Relaxed structures: LiFeAs

The amount of Ga in LiFeAs was varied, by putting it in place of one Li atom in cells of 24 and 12 atoms. In each cell the atoms and the lattice relaxed.

Ga substituting for Li in LiFeAs (P4/nmm), 12.5% Ga, spin-polarized, relaxed in PBEsol (VASP):
{"group": "I4mm", "cell": {"a": 7.543, "c": 11.822}, "sites": [["As", "2a", 0, 0, 0.1439], ["As", "2a", 0, 0, 0.6203], ["As", "4b", 0, 0.5, 0.1397], ["As", "8c", 0.2398, 0.2398, 0.8639], ["Fe", "8d", 0, 0.2429, 0.742], ["Fe", "8d", 0, 0.2507, 0.2587], ["Ga", "2a", 0, 0, 0.4015], ["Li", "2a", 0, 0, 0.9196], ["Li", "4b", 0, 0.5, 0.4174], ["Li", "8c", 0.2405, 0.2405, 0.0856]]}

Ga substituting for Li in LiFeAs (P4/nmm), 25% Ga, spin-polarized, relaxed in PBEsol (VASP):
12
Lattice="-3.8217 0 -3.8217 -3.8217 0 3.8217 3.8217 5.7516 0" pbc="T T T"
Li -3.822 1.022 -1.911
Fe -1.911 2.888 -1.916
As 0 4.209 -1.911
As -5.733 1.544 0
As -1.911 1.558 0
Fe -3.827 2.888 0
Fe 0.006 2.888 0
Ga 1.911 4.619 0
Li -1.911 4.775 0
Li -3.822 1.022 1.911
Fe -1.911 2.888 1.916
As 0 4.209 1.911
